Relaxed structures: TaNb2C3

Shear strain was applied to TaNb2C3 between [010] and [100]. The strain is the decrease of the right angle between them, in hundredths of a radian. Indices refer to the conventional cell of the ordered crystal (Immm). On the cubic axes of the simpler crystal in which Nb and Ta aren't told apart, [010] is of the type <100> and [100] is of the type <110>. Only the atoms relaxed in the strained cells.

TaNb2C3 (Immm), +1.5% shear strain between [010] and [100], relaxed in r2SCAN (VASP):
{"group": "C2/m", "cell": {"a": 5.443, "b": 9.5, "c": 3.166, "beta": 124.7}, "sites": [["C", "2a", 0, 0, 0], ["C", "4g", 0, 0.3359, 0], ["Nb", "4h", 0, 0.1683, 0.5], ["Ta", "2d", 0, 0.5, 0.5]]}

TaNb2C3 (Immm), +1.5% shear strain between [010] and [100], relaxed in PBE (Quantum ESPRESSO):
{"group": "C2/m", "cell": {"a": 5.447, "b": 9.507, "c": 3.168, "beta": 124.7}, "sites": [["C", "2a", 0, 0, 0], ["C", "4g", 0, 0.3357, 0], ["Nb", "4h", 0, 0.1682, 0.5], ["Ta", "2d", 0, 0.5, 0.5]]}

TaNb2C3 (Immm), +3% shear strain between [010] and [100], relaxed in r2SCAN (VASP):
{"group": "C2/m", "cell": {"a": 5.405, "b": 9.5, "c": 3.166, "beta": 124.12}, "sites": [["C", "2a", 0, 0, 0], ["C", "4g", 0, 0.3359, 0], ["Nb", "4h", 0, 0.1683, 0.5], ["Ta", "2d", 0, 0.5, 0.5]]}

TaNb2C3 (Immm), +3% shear strain between [010] and [100], relaxed in PBE (Quantum ESPRESSO):
{"group": "C2/m", "cell": {"a": 5.408, "b": 9.507, "c": 3.168, "beta": 124.12}, "sites": [["C", "2a", 0, 0, 0], ["C", "4g", 0, 0.3356, 0], ["Nb", "4h", 0, 0.1682, 0.5], ["Ta", "2d", 0, 0.5, 0.5]]}

TaNb2C3 (Immm), +4.5% shear strain between [010] and [100], relaxed in r2SCAN (VASP):
{"group": "C2/m", "cell": {"a": 5.366, "b": 9.5, "c": 3.166, "beta": 123.54}, "sites": [["C", "2a", 0, 0, 0], ["C", "4g", 0, 0.3359, 0], ["Nb", "4h", 0, 0.1683, 0.5], ["Ta", "2d", 0, 0.5, 0.5]]}

TaNb2C3 (Immm), +4.5% shear strain between [010] and [100], relaxed in PBE (Quantum ESPRESSO):
{"group": "C2/m", "cell": {"a": 5.37, "b": 9.507, "c": 3.169, "beta": 123.55}, "sites": [["C", "2a", 0, 0, 0], ["C", "4g", 0, 0.3356, 0], ["Nb", "4h", 0, 0.1682, 0.5], ["Ta", "2d", 0, 0.5, 0.5]]}
